Relaxed structures: ZrSi

Biaxial strain was applied to ZrSi in the (010) plane. Positive strain is tensile. The atoms and the rest of the lattice relaxed, so that the only stress is the imposed one.

ZrSi (Cmcm), relaxed in OFR2 (VASP):
{"group": "Cmcm", "cell": {"a": 3.749, "b": 9.9, "c": 3.749}, "sites": [["Si", "4c", 0, 0.4215, 0.75], ["Zr", "4c", 0, 0.1451, 0.75]]}

ZrSi (Cmcm), +1% biaxial strain in the (010) plane, relaxed in r2SCAN (our DFT code):
{"group": "Cmcm", "cell": {"a": 3.808, "b": 9.906, "c": 3.797}, "sites": [["Si", "4c", 0, 0.4219, 0.75], ["Zr", "4c", 0, 0.1445, 0.75]]}

ZrSi (Cmcm), +1% biaxial strain in the (010) plane, relaxed in PBEsol (our DFT code):
{"group": "Cmcm", "cell": {"a": 3.768, "b": 9.842, "c": 3.779}, "sites": [["Si", "4c", 0, 0.4212, 0.25], ["Zr", "4c", 0, 0.1445, 0.25]]}

ZrSi (Cmcm), +1% biaxial strain in the (010) plane, relaxed in OFR2 (VASP):
{"group": "Cmcm", "cell": {"a": 3.786, "b": 9.859, "c": 3.786}, "sites": [["Si", "4c", 0, 0.4213, 0.25], ["Zr", "4c", 0, 0.1443, 0.25]]}

ZrSi (Cmcm), +1% biaxial strain in the (010) plane, relaxed in HISS (our DFT code):
{"group": "Cmcm", "cell": {"a": 3.794, "b": 9.858, "c": 3.767}, "sites": [["Si", "4c", 0, 0.4215, 0.75], ["Zr", "4c", 0, 0.145, 0.75]]}

ZrSi (Cmcm), +1% biaxial strain in the (010) plane, relaxed in HSE06 (our DFT code):
{"group": "Cmcm", "cell": {"a": 3.797, "b": 9.88, "c": 3.78}, "sites": [["Si", "4c", 0, 0.4211, 0.75], ["Zr", "4c", 0, 0.1448, 0.75]]}

ZrSi (Cmcm), +2% biaxial strain in the (010) plane, relaxed in r2SCAN (our DFT code):
{"group": "Cmcm", "cell": {"a": 3.845, "b": 9.865, "c": 3.834}, "sites": [["Si", "4c", 0, 0.4217, 0.75], ["Zr", "4c", 0, 0.1437, 0.75]]}

ZrSi (Cmcm), +2% biaxial strain in the (010) plane, relaxed in PBEsol (our DFT code):
{"group": "Cmcm", "cell": {"a": 3.805, "b": 9.803, "c": 3.816}, "sites": [["Si", "4c", 0, 0.4211, 0.25], ["Zr", "4c", 0, 0.1437, 0.25]]}

ZrSi (Cmcm), +2% biaxial strain in the (010) plane, relaxed in OFR2 (VASP):
{"group": "Cmcm", "cell": {"a": 3.824, "b": 9.818, "c": 3.824}, "sites": [["Si", "4c", 0, 0.4211, 0.25], ["Zr", "4c", 0, 0.1436, 0.25]]}

ZrSi (Cmcm), +2% biaxial strain in the (010) plane, relaxed in HISS (our DFT code):
{"group": "Cmcm", "cell": {"a": 3.831, "b": 9.824, "c": 3.804}, "sites": [["Si", "4c", 0, 0.4213, 0.75], ["Zr", "4c", 0, 0.1443, 0.75]]}

ZrSi (Cmcm), +2% biaxial strain in the (010) plane, relaxed in HSE06 (our DFT code):
{"group": "Cmcm", "cell": {"a": 3.835, "b": 9.845, "c": 3.818}, "sites": [["Si", "4c", 0, 0.4209, 0.75], ["Zr", "4c", 0, 0.1442, 0.75]]}

ZrSi (Cmcm), +3% biaxial strain in the (010) plane, relaxed in r2SCAN (our DFT code):
{"group": "Cmcm", "cell": {"a": 3.883, "b": 9.825, "c": 3.872}, "sites": [["Si", "4c", 0, 0.4216, 0.75], ["Zr", "4c", 0, 0.143, 0.75]]}

ZrSi (Cmcm), +3% biaxial strain in the (010) plane, relaxed in PBEsol (our DFT code):
{"group": "Cmcm", "cell": {"a": 3.843, "b": 9.764, "c": 3.854}, "sites": [["Si", "4c", 0, 0.421, 0.25], ["Zr", "4c", 0, 0.143, 0.25]]}

ZrSi (Cmcm), +3% biaxial strain in the (010) plane, relaxed in OFR2 (VASP):
{"group": "Cmcm", "cell": {"a": 3.861, "b": 9.776, "c": 3.861}, "sites": [["Si", "4c", 0, 0.421, 0.25], ["Zr", "4c", 0, 0.1427, 0.25]]}

ZrSi (Cmcm), +3% biaxial strain in the (010) plane, relaxed in HISS (our DFT code):
{"group": "Cmcm", "cell": {"a": 3.869, "b": 9.788, "c": 3.842}, "sites": [["Si", "4c", 0, 0.4212, 0.75], ["Zr", "4c", 0, 0.1437, 0.75]]}

ZrSi (Cmcm), +3% biaxial strain in the (010) plane, relaxed in HSE06 (our DFT code):
{"group": "Cmcm", "cell": {"a": 3.873, "b": 9.809, "c": 3.855}, "sites": [["Si", "4c", 0, 0.4208, 0.75], ["Zr", "4c", 0, 0.1435, 0.75]]}

ZrSi (Cmcm), +3% biaxial strain in the (010) plane, other dimensions held, relaxed in r2SCAN (our DFT code):
{"group": "Cmcm", "cell": {"a": 3.883, "b": 9.945, "c": 3.872}, "sites": [["Si", "4c", 0, 0.4215, 0.75], ["Zr", "4c", 0, 0.1434, 0.75]]}

ZrSi (Cmcm), +3% biaxial strain in the (010) plane, other dimensions held, relaxed in PBEsol (our DFT code):
{"group": "Cmcm", "cell": {"a": 3.843, "b": 9.881, "c": 3.854}, "sites": [["Si", "4c", 0, 0.4209, 0.25], ["Zr", "4c", 0, 0.1434, 0.25]]}

ZrSi (Cmcm), +3% biaxial strain in the (010) plane, other dimensions held, relaxed in OFR2 (VASP):
{"group": "Cmcm", "cell": {"a": 3.861, "b": 9.9, "c": 3.861}, "sites": [["Si", "4c", 0, 0.4209, 0.25], ["Zr", "4c", 0, 0.1432, 0.25]]}

ZrSi (Cmcm), +3% biaxial strain in the (010) plane, other dimensions held, relaxed in HISS (our DFT code):
{"group": "Cmcm", "cell": {"a": 3.869, "b": 9.894, "c": 3.842}, "sites": [["Si", "4c", 0, 0.4211, 0.75], ["Zr", "4c", 0, 0.144, 0.75]]}

ZrSi (Cmcm), +3% biaxial strain in the (010) plane, other dimensions held, relaxed in HSE06 (our DFT code):
{"group": "Cmcm", "cell": {"a": 3.873, "b": 9.916, "c": 3.855}, "sites": [["Si", "4c", 0, 0.4207, 0.75], ["Zr", "4c", 0, 0.1439, 0.75]]}
